Relaxed structures: BaSnO3

Superlattices of BaSnO3 and BaPbO3 were built with (001) interfaces. Each has n planes of Sn and then n of Pb, and n was varied. Each stands free: its atoms and lattice relaxed, so the two kinds of layer share one in-plane lattice. The two pure crystals are given unstrained, in the same structure.

BaSnO3 (Pm-3m), relaxed in r2SCAN+rVV10:
{"group": "Pm-3m", "cell": {"a": 4.118}, "sites": [["Ba", "1a", 0, 0, 0], ["O", "3c", 0, 0.5, 0.5], ["Sn", "1b", 0.5, 0.5, 0.5]]}

BaSnO3 (Pm-3m), relaxed in HISS:
{"group": "Pm-3m", "cell": {"a": 4.097}, "sites": [["Ba", "1a", 0, 0, 0], ["O", "3c", 0, 0.5, 0.5], ["Sn", "1b", 0.5, 0.5, 0.5]]}

Ba2SnPbO6 (P4/mmm), 1 + 1 superlattice, unstable to distortion according to a learned potential, relaxed in r2SCAN:
{"group": "P4/mmm", "cell": {"a": 4.21, "c": 8.433}, "sites": [["Ba", "2g", 0, 0, 0.2558], ["O", "2e", 0, 0.5, 0.5], ["O", "2f", 0, 0.5, 0], ["O", "2h", 0.5, 0.5, 0.2587], ["Pb", "1c", 0.5, 0.5, 0], ["Sn", "1d", 0.5, 0.5, 0.5]]}

Ba2SnPbO6 (P4/mmm), 1 + 1 superlattice, unstable to distortion according to a learned potential, relaxed in PBEsol:
{"group": "P4/mmm", "cell": {"a": 4.201, "c": 8.413}, "sites": [["Ba", "2g", 0, 0, 0.2559], ["O", "2e", 0, 0.5, 0.5], ["O", "2f", 0, 0.5, 0], ["O", "2h", 0.5, 0.5, 0.2584], ["Pb", "1c", 0.5, 0.5, 0], ["Sn", "1d", 0.5, 0.5, 0.5]]}

Ba2SnPbO6 (P4/mmm), 1 + 1 superlattice, unstable to distortion according to a learned potential, relaxed in r2SCAN+rVV10:
{"group": "P4/mmm", "cell": {"a": 4.195, "c": 8.402}, "sites": [["Ba", "2g", 0, 0, 0.2556], ["O", "2e", 0, 0.5, 0.5], ["O", "2f", 0, 0.5, 0], ["O", "2h", 0.5, 0.5, 0.2584], ["Pb", "1c", 0.5, 0.5, 0], ["Sn", "1d", 0.5, 0.5, 0.5]]}

Ba2SnPbO6 (P4/mmm), 1 + 1 superlattice, unstable to distortion according to a learned potential, relaxed in HISS:
{"group": "P4/mmm", "cell": {"a": 4.165, "c": 8.343}, "sites": [["Ba", "2g", 0, 0, 0.2557], ["O", "2e", 0, 0.5, 0.5], ["O", "2f", 0, 0.5, 0], ["O", "2h", 0.5, 0.5, 0.2578], ["Pb", "1c", 0.5, 0.5, 0], ["Sn", "1d", 0.5, 0.5, 0.5]]}

Ba2SnPbO6 (P4/mmm), 2 + 2 superlattice, relaxed in r2SCAN:
{"group": "P4/mmm", "cell": {"a": 4.211, "c": 16.856}, "sites": [["Ba", "1a", 0, 0, 0], ["Ba", "1b", 0, 0, 0.5], ["Ba", "2g", 0, 0, 0.2566], ["O", "1c", 0.5, 0.5, 0], ["O", "1d", 0.5, 0.5, 0.5], ["O", "2h", 0.5, 0.5, 0.2582], ["O", "4i", 0, 0.5, 0.1284], ["O", "4i", 0, 0.5, 0.3787], ["Pb", "2h", 0.5, 0.5, 0.1288], ["Sn", "2h", 0.5, 0.5, 0.3789]]}

Ba2SnPbO6 (P4/mmm), 2 + 2 superlattice, relaxed in PBEsol:
{"group": "P4/mmm", "cell": {"a": 4.202, "c": 16.818}, "sites": [["Ba", "1a", 0, 0, 0], ["Ba", "1b", 0, 0, 0.5], ["Ba", "2g", 0, 0, 0.2566], ["O", "1c", 0.5, 0.5, 0], ["O", "1d", 0.5, 0.5, 0.5], ["O", "2h", 0.5, 0.5, 0.258], ["O", "4i", 0, 0.5, 0.1283], ["O", "4i", 0, 0.5, 0.3786], ["Pb", "2h", 0.5, 0.5, 0.1286], ["Sn", "2h", 0.5, 0.5, 0.3788]]}

Ba2SnPbO6 (P4/mmm), 2 + 2 superlattice, relaxed in r2SCAN+rVV10:
{"group": "P4/mmm", "cell": {"a": 4.196, "c": 16.795}, "sites": [["Ba", "1a", 0, 0, 0], ["Ba", "1b", 0, 0, 0.5], ["Ba", "2g", 0, 0, 0.2563], ["O", "1c", 0.5, 0.5, 0], ["O", "1d", 0.5, 0.5, 0.5], ["O", "2h", 0.5, 0.5, 0.258], ["O", "4i", 0, 0.5, 0.1283], ["O", "4i", 0, 0.5, 0.3785], ["Pb", "2h", 0.5, 0.5, 0.1287], ["Sn", "2h", 0.5, 0.5, 0.3788]]}

Ba2SnPbO6 (P4/mmm), 2 + 2 superlattice, relaxed in HISS:
{"group": "P4/mmm", "cell": {"a": 4.166, "c": 16.678}, "sites": [["Ba", "1a", 0, 0, 0], ["Ba", "1b", 0, 0, 0.5], ["Ba", "2g", 0, 0, 0.2562], ["O", "1c", 0.5, 0.5, 0], ["O", "1d", 0.5, 0.5, 0.5], ["O", "2h", 0.5, 0.5, 0.2574], ["O", "4i", 0, 0.5, 0.1281], ["O", "4i", 0, 0.5, 0.3783], ["Pb", "2h", 0.5, 0.5, 0.1284], ["Sn", "2h", 0.5, 0.5, 0.3785]]}

BaPbO3 (Pm-3m), unstable to distortion according to a learned potential, relaxed in r2SCAN+rVV10:
{"group": "Pm-3m", "cell": {"a": 4.275}, "sites": [["Ba", "1a", 0, 0, 0], ["O", "3c", 0, 0.5, 0.5], ["Pb", "1b", 0.5, 0.5, 0.5]]}

BaPbO3 (Pm-3m), unstable to distortion according to a learned potential, relaxed in HISS:
{"group": "Pm-3m", "cell": {"a": 4.236}, "sites": [["Ba", "1a", 0, 0, 0], ["O", "3c", 0, 0.5, 0.5], ["Pb", "1b", 0.5, 0.5, 0.5]]}
